Relaxed structures: In2Al3As4Sb

A uniaxial stress strained In2Al3As4Sb along [11-20]. Positive strain is tensile. Indices refer to the conventional cell of the ordered crystal (R3m). The atoms and the rest of the lattice relaxed, so that the only stress is the imposed one.

In2Al3As4Sb (R3m), -0.8% uniaxial strain along [11-20], relaxed in PBEsol (VASP):
{"group": "Cm", "cell": {"a": 7.297, "b": 4.168, "c": 17.333, "beta": 98.27}, "sites": [["Al", "2a", 0.0999, 0.5, 0.7994], ["Al", "2a", 0.3018, 0.5, 0.4051], ["Al", "2a", 0.4958, 0.5, 0.986], ["As", "2a", 0.0519, 0.5, 0.6567], ["As", "2a", 0.1486, 0, 0.4473], ["As", "2a", 0.2538, 0.5, 0.2622], ["As", "2a", 0.4468, 0.5, 0.8422], ["In", "2a", 0.2011, 0, 0.6011], ["In", "2a", 0.4029, 0, 0.2066], ["Sb", "2a", 0.3473, 0, 0.0433]]}

In2Al3As4Sb (R3m), +0.8% uniaxial strain along [11-20], relaxed in PBEsol (VASP):
{"group": "Cm", "cell": {"a": 7.257, "b": 4.235, "c": 17.263, "beta": 97.85}, "sites": [["Al", "2a", 0.0998, 0.5, 0.7996], ["Al", "2a", 0.3016, 0.5, 0.4053], ["Al", "2a", 0.495, 0.5, 0.9863], ["As", "2a", 0.0524, 0.5, 0.6564], ["As", "2a", 0.1495, 0, 0.4471], ["As", "2a", 0.2543, 0.5, 0.262], ["As", "2a", 0.4479, 0.5, 0.842], ["In", "2a", 0.1998, 0, 0.6015], ["In", "2a", 0.4016, 0, 0.2069], ["Sb", "2a", 0.3481, 0, 0.043]]}

In2Al3As4Sb (R3m), +1.6% uniaxial strain along [11-20], relaxed in PBEsol (VASP):
{"group": "Cm", "cell": {"a": 7.237, "b": 4.269, "c": 17.228, "beta": 97.63}, "sites": [["Al", "2a", 0.0997, 0.5, 0.7997], ["Al", "2a", 0.3016, 0.5, 0.4054], ["Al", "2a", 0.4945, 0.5, 0.9864], ["As", "2a", 0.0527, 0.5, 0.6563], ["As", "2a", 0.15, 0, 0.447], ["As", "2a", 0.2545, 0.5, 0.2618], ["As", "2a", 0.4484, 0.5, 0.8419], ["In", "2a", 0.1992, 0, 0.6016], ["In", "2a", 0.4009, 0, 0.2071], ["Sb", "2a", 0.3485, 0, 0.0429]]}

In2Al3As4Sb (R3m), +1.6% uniaxial strain along [11-20], other dimensions held, relaxed in PBEsol (VASP):
{"group": "Cm", "cell": {"a": 7.278, "b": 4.269, "c": 17.298, "beta": 98.06}, "sites": [["Al", "2a", 0.005, 0, 0.0135], ["Al", "2a", 0.1986, 0, 0.5947], ["Al", "2a", 0.4003, 0, 0.2004], ["As", "2a", 0.0516, 0, 0.158], ["As", "2a", 0.2458, 0, 0.7382], ["As", "2a", 0.3502, 0.5, 0.553], ["As", "2a", 0.4474, 0, 0.3438], ["In", "2a", 0.0992, 0.5, 0.7929], ["In", "2a", 0.3009, 0.5, 0.3983], ["Sb", "2a", 0.151, 0.5, 0.9572]]}
